Relaxed structures: Sn

Biaxial strain was applied to pure Sn in the (001) plane. Positive strain is tensile. The atoms and the rest of the lattice relaxed, so that the only stress is the imposed one.

Sn (I41/amd), -3% biaxial strain in the (001) plane, relaxed in PBE (VASP):
{"group": "I4_1/amd", "origin": 2, "cell": {"a": 5.754, "c": 3.293}, "sites": [["Sn", "4a", 0, 0.25, 0.875]]}

Sn (I41/amd), -1.5% biaxial strain in the (001) plane, relaxed in PBE (VASP):
{"group": "I4_1/amd", "origin": 2, "cell": {"a": 5.843, "c": 3.261}, "sites": [["Sn", "4a", 0, 0.25, 0.875]]}

Sn (I41/amd), +1.5% biaxial strain in the (001) plane, relaxed in PBE (VASP):
{"group": "I4_1/amd", "origin": 2, "cell": {"a": 6.021, "c": 3.193}, "sites": [["Sn", "4a", 0, 0.25, 0.875]]}

Sn (I41/amd), +3% biaxial strain in the (001) plane, relaxed in PBE (VASP):
{"group": "I4_1/amd", "origin": 2, "cell": {"a": 6.11, "c": 3.167}, "sites": [["Sn", "4a", 0, 0.25, 0.875]]}

Sn (I41/amd), +3% biaxial strain in the (001) plane, other dimensions held, relaxed in PBE (VASP):
{"group": "I4_1/amd", "origin": 2, "cell": {"a": 6.11, "c": 3.227}, "sites": [["Sn", "4a", 0, 0.25, 0.875]]}
